Relaxed structures: Mg2IrZnO6

In Mg2IrZnO6, every Mg atom was replaced by Be, Ca or Ba. Each began in the structure of Mg2IrZnO6, and the atoms and the lattice relaxed within its symmetry.

Be2IrZnO6 (R-3), spin-polarized, relaxed in PBEsol (VASP) (doubtful):
{"group": "R-3", "cell": {"a": 4.853, "c": 13.722}, "sites": [["Be", "6c", 0, 0, 0.2498], ["Ir", "3a", 0, 0, 0], ["O", "18f", 0.0035, 0.6475, 0.4142], ["Zn", "3b", 0, 0, 0.5]]}

Ca2IrZnO6 (R3), spin-polarized, relaxed in PBEsol (VASP):
{"group": "R3", "cell": {"a": 5.522, "c": 13.281}, "sites": [["Ca", "3a", 0, 0, 0.0329], ["Ca", "3a", 0, 0, 0.5332], ["Ir", "3a", 0, 0, 0.3], ["O", "9b", 0.0224, 0.6016, 0.0542], ["O", "9b", 0.0844, 0.3404, 0.8893], ["Zn", "3a", 0, 0, 0.7937]]}
